Orthorhombic Li2NiSiO4 from first principles

This crystal was derived from Li2MnSiO4 (I-42m) by replacing Mn by Ni.

VASP relaxed the cell in PBEsol, with PBE PAW potentials (Li_sv, O, Si, Ni), a 520 eV cutoff, Gaussian smearing of 0.1 eV. That geometry also served for MS2 (GPAW).

Computing times, on virtual CPUs of a shared server
Method | k-points | One run
PBEsol (VASP) | 5×7×7 | not given
MS2 (GPAW) | 5×7×7 | 14 min on 8 CPUs
One run is the wall time to compute the 16-atom cell from scratch, at fixed geometry with those k-points, plus any analysis of its bands, orbitals and charges, which differs between methods.

Bulk Li2NiSiO4 was computed with one antiparallel order, which can lower its symmetry. At its relaxed geometry under PBEsol, the parallel order ends within 15 meV per magnetic atom, so the true order is left open.

Orthorhombic, Fmm2 (No. 42), with a = 5.958 Å, b = 6.213 Å, c = 8.606 Å
Li 8b (1/4, 1/4, 0.248)
O 8c (0, 0.284, 0.392), 8d (0.225, 0, 0.115)
Si 4a (0, 0, 0.003)
Ni 4a (0, 0, 0.487)

The machine-learned potential PET-OMat-S relaxes the crystal into a higher symmetry, or very nearly so.

Method | Band gap (eV) | Formation energy (eV/atom) | Volume per atom (Å³)
PBEsol | 0.04 | −2.052 | 9.95
MS2 | 1.86 | n/a | n/a

The PBEsol gap is so narrow that the bands may be crossed or inverted.